Relaxed structures: Cu4TiS4

Films of Cu4TiS4 with (001) faces were cut to different thicknesses. Each has the bulk's composition, and bare surfaces. Indices refer to the conventional cell of the ordered crystal (I-42m). The in-plane lattice was held at the bulk's, and all atoms relaxed.

Cu4TiS4 (I-42m), relaxed in PBEsol (GPAW):
{"group": "I-42m", "cell": {"a": 5.37, "c": 10.495}, "sites": [["Cu", "4c", 0, 0.5, 0], ["Cu", "4e", 0, 0, 0.2576], ["S", "8i", 0.2458, 0.2458, 0.8741], ["Ti", "2a", 0, 0, 0]]}

The (001) surface of Cu4TiS4 (I-42m), 5.2 Å film, relaxed in PBEsol (GPAW):
9
Lattice="5.3701 0 0 0 5.3701 0 0 0 18.0835" pbc="T T F"
S 1.482 1.482 7.578
S 3.888 3.888 7.578
Cu 0 0 7.834
Cu 2.685 0 9.042
Cu 0 2.685 9.042
Ti 2.685 2.685 9.042
Cu 0 0 10.25
S 3.888 1.482 10.505
S 1.482 3.888 10.505

The (001) surface of Cu4TiS4 (I-42m), 10.5 Å film, relaxed in PBEsol (GPAW):
18
Lattice="5.3701 0 0 0 5.3701 0 0 0 23.3207" pbc="T T F"
S 1.39 1.39 7.66
S 3.98 3.98 7.66
Cu 0 0 8.78
Cu 2.685 0 8.98
Cu 0 2.685 8.98
Ti 2.685 2.685 8.991
S 3.985 1.385 10.377
S 1.385 3.985 10.377
Cu 0 0 11.531
Cu 2.685 2.685 11.79
S 1.3 1.3 12.943
S 4.07 4.07 12.943
Ti 0 0 14.329
Cu 2.685 0 14.34
Cu 0 2.685 14.34
Cu 2.685 2.685 14.541
S 4.075 1.295 15.661
S 1.295 4.075 15.661

The (001) surface of Cu4TiS4 (I-42m), 20.9 Å film, relaxed in PBEsol (GPAW):
36
Lattice="5.3701 0 0 0 5.3701 0 0 0 33.7951" pbc="T T F"
S 1.389 1.389 7.643
S 3.981 3.981 7.643
Cu 0 0 8.769
Cu 2.685 0 8.961
Cu 0 2.685 8.961
Ti 2.685 2.685 8.974
S 3.989 1.382 10.358
S 1.382 3.989 10.358
Cu 0 0 11.55
Cu 2.685 2.685 11.755
S 1.316 1.316 12.946
S 4.054 4.054 12.946
Ti 0 0 14.27
Cu 2.685 0 14.269
Cu 0 2.685 14.269
S 4.05 1.32 15.592
S 1.32 4.05 15.592
Cu 2.685 2.685 16.821
Cu 0 0 16.975
S 1.365 1.365 18.203
S 4.005 4.005 18.203
Cu 2.685 0 19.526
Cu 0 2.685 19.526
Ti 2.685 2.685 19.525
S 4.001 1.369 20.849
S 1.369 4.001 20.849
Cu 0 0 22.04
Cu 2.685 2.685 22.245
S 1.303 1.303 23.437
S 4.067 4.067 23.437
Ti 0 0 24.821
Cu 2.685 0 24.834
Cu 0 2.685 24.834
Cu 2.685 2.685 25.026
S 4.074 1.296 26.152
S 1.296 4.074 26.152
